Relaxed structures: SrBi2O6

A uniaxial stress strained SrBi2O6 along [11-20]. Positive strain is tensile. The atoms and the rest of the lattice relaxed, so that the only stress is the imposed one.

SrBi2O6 (P-31m), relaxed in r2SCAN (VASP):
{"group": "P-31m", "cell": {"a": 5.586, "c": 5.368}, "sites": [["Bi", "2d", "1/3", "2/3", 0.5], ["O", "6k", 0, 0.3704, 0.2825], ["Sr", "1a", 0, 0, 0]]}

SrBi2O6 (P-31m), relaxed in MS1 (VASP):
{"group": "P-31m", "cell": {"a": 5.616, "c": 5.426}, "sites": [["Bi", "2d", "1/3", "2/3", 0.5], ["O", "6k", 0, 0.3705, 0.2829], ["Sr", "1a", 0, 0, 0]]}

SrBi2O6 (P-31m), +1% uniaxial strain along [11-20], relaxed in r2SCAN (VASP):
{"group": "C2/m", "cell": {"a": 5.641, "b": 9.63, "c": 5.351, "beta": 90.26}, "sites": [["Bi", "4h", 0, 0.3325, 0.5], ["O", "4i", 0.1299, 0.5, 0.7178], ["O", "8j", 0.1871, 0.1849, 0.7177], ["Sr", "2a", 0, 0, 0]]}

SrBi2O6 (P-31m), +1% uniaxial strain along [11-20], relaxed in PBEsol (VASP):
{"group": "C2/m", "cell": {"a": 5.636, "b": 9.621, "c": 5.328, "beta": 90.25}, "sites": [["Bi", "4h", 0, 0.3325, 0.5], ["O", "4i", 0.1305, 0.5, 0.7203], ["O", "8j", 0.1868, 0.1846, 0.7202], ["Sr", "2a", 0, 0, 0]]}

SrBi2O6 (P-31m), +1% uniaxial strain along [11-20], relaxed in MS1 (VASP):
{"group": "C2/m", "cell": {"a": 5.672, "b": 9.682, "c": 5.41, "beta": 90.24}, "sites": [["Bi", "4h", 0, 0.3325, 0.5], ["O", "4i", 0.1296, 0.5, 0.7174], ["O", "8j", 0.187, 0.185, 0.7172], ["Sr", "2a", 0, 0, 0]]}

SrBi2O6 (P-31m), +2% uniaxial strain along [11-20], relaxed in r2SCAN (VASP):
{"group": "C2/m", "cell": {"a": 5.697, "b": 9.587, "c": 5.334, "beta": 90.5}, "sites": [["Bi", "4h", 0, 0.3318, 0.5], ["O", "4i", 0.1299, 0.5, 0.7183], ["O", "8j", 0.1887, 0.1846, 0.7178], ["Sr", "2a", 0, 0, 0]]}

SrBi2O6 (P-31m), +2% uniaxial strain along [11-20], relaxed in PBEsol (VASP):
{"group": "C2/m", "cell": {"a": 5.692, "b": 9.578, "c": 5.311, "beta": 90.48}, "sites": [["Bi", "4h", 0, 0.3318, 0.5], ["O", "4i", 0.1305, 0.5, 0.7208], ["O", "8j", 0.1885, 0.1843, 0.7203], ["Sr", "2a", 0, 0, 0]]}

SrBi2O6 (P-31m), +2% uniaxial strain along [11-20], relaxed in MS1 (VASP):
{"group": "C2/m", "cell": {"a": 5.728, "b": 9.638, "c": 5.395, "beta": 90.46}, "sites": [["Bi", "4h", 0, 0.3317, 0.5], ["O", "4i", 0.1295, 0.5, 0.7178], ["O", "8j", 0.1885, 0.1846, 0.7173], ["Sr", "2a", 0, 0, 0]]}

SrBi2O6 (P-31m), +3% uniaxial strain along [11-20], relaxed in r2SCAN (VASP):
{"group": "C2/m", "cell": {"a": 5.753, "b": 9.546, "c": 5.317, "beta": 90.73}, "sites": [["Bi", "4h", 0, 0.331, 0.5], ["O", "4i", 0.1297, 0.5, 0.7188], ["O", "8j", 0.1902, 0.1843, 0.7179], ["Sr", "2a", 0, 0, 0]]}

SrBi2O6 (P-31m), +3% uniaxial strain along [11-20], relaxed in PBEsol (VASP):
{"group": "C2/m", "cell": {"a": 5.748, "b": 9.538, "c": 5.294, "beta": 90.7}, "sites": [["Bi", "4h", 0, 0.331, 0.5], ["O", "4i", 0.1303, 0.5, 0.7213], ["O", "8j", 0.1899, 0.1839, 0.7204], ["Sr", "2a", 0, 0, 0]]}

SrBi2O6 (P-31m), +3% uniaxial strain along [11-20], relaxed in MS1 (VASP):
{"group": "C2/m", "cell": {"a": 5.784, "b": 9.597, "c": 5.379, "beta": 90.66}, "sites": [["Bi", "4h", 0, 0.331, 0.5], ["O", "4i", 0.1292, 0.5, 0.7183], ["O", "8j", 0.1898, 0.1843, 0.7172], ["Sr", "2a", 0, 0, 0]]}

SrBi2O6 (P-31m), +3% uniaxial strain along [11-20], other dimensions held, relaxed in r2SCAN (VASP):
{"group": "C2/m", "cell": {"a": 5.753, "b": 9.674, "c": 5.368, "beta": 90.0}, "sites": [["Bi", "4h", 0, 0.3318, 0.5], ["O", "4i", 0.1276, 0.5, 0.2837], ["O", "8j", 0.1874, 0.1851, 0.2842], ["Sr", "2a", 0, 0, 0]]}

SrBi2O6 (P-31m), +3% uniaxial strain along [11-20], other dimensions held, relaxed in PBEsol (VASP):
{"group": "C2/m", "cell": {"a": 5.748, "b": 9.666, "c": 5.345, "beta": 90.0}, "sites": [["Bi", "4h", 0, 0.3318, 0.5], ["O", "4i", 0.1283, 0.5, 0.2813], ["O", "8j", 0.1871, 0.1848, 0.2818], ["Sr", "2a", 0, 0, 0]]}

SrBi2O6 (P-31m), +3% uniaxial strain along [11-20], other dimensions held, relaxed in MS1 (VASP):
{"group": "C2/m", "cell": {"a": 5.784, "b": 9.727, "c": 5.426, "beta": 90.0}, "sites": [["Bi", "4h", 0, 0.3319, 0.5], ["O", "4i", 0.1273, 0.5, 0.2841], ["O", "8j", 0.1873, 0.1852, 0.2847], ["Sr", "2a", 0, 0, 0]]}
